NaScAg2AsP (P321)

NaScAg2AsP was derived from NaScAg2As2 (P-62m; itself made from CaAgP by substitution) by replacing 50% of the As by P in an ordered pattern.

GPAW relaxed the cell in PBE, with GPAW's PBE PAW data sets, plane waves to 500 eV, Gaussian smearing of 0.02 eV. That geometry also served for mBJ (VASP). A copy was also relaxed with the machine-learned potential PET-MAD-S 1.6.

Computing times, on virtual CPUs of a shared server
Method | k-points | One run
PBE (GPAW) | 3×3×2 | 8.6 min on 2 CPUs
mBJ (VASP) | 3×3×2 | not given
HSE06 (VASP) | 2×2×1 | not given
PET-MAD-S 1.6 | n/a | under 1 s on 1 CPU
One run is the wall time to compute the 18-atom cell from scratch, at fixed geometry with those k-points, plus any analysis of its bands, orbitals and charges, which differs between methods.

The formation energy's elemental references include orthorhombic P.

The crystal is trigonal (P321). Its primitive cell in extended XYZ format, in Å:
18
Lattice="6.8862 0 0 -3.4431 5.9636 0 0 0 8.4334" pbc="T T T"
Na 4.007 0 0
Na 1.44 2.494 0
Na -2.003 3.47 0
Sc 4.062 0 4.217
Sc 1.412 2.446 4.217
Sc -2.031 3.518 4.217
P 0 0 0
P 0 3.976 6.005
P 3.443 1.988 2.429
As 3.443 1.988 6.126
As 0 0 4.217
As 0 3.976 2.307
Ag -1.695 5.887 6.372
Ag 2.502 4.488 6.372
Ag -0.807 1.553 6.372
Ag 1.748 0.077 2.061
Ag 2.636 4.411 2.061
Ag 5.945 1.476 2.061

At 0 K, PET-MAD-S 1.6 finds no imaginary vibration in a supercell of 72 atoms. Its PBE energy of mixing from NaScAg2As2 and NaScAg2P2 in the P-62m structure is +7 meV/atom.

Band gap (eV): PBE gives 0.00, mBJ gives 0.12
Formation energy (eV/atom): PBE gives −0.541, PET-MAD-S 1.6 gives −0.635
Volume per atom (Å³): PBE gives 19.24, PET-MAD-S 1.6 gives 18.98
Bulk modulus (GPa): PET-MAD-S 1.6 gives 65

It has no band gap in PBE.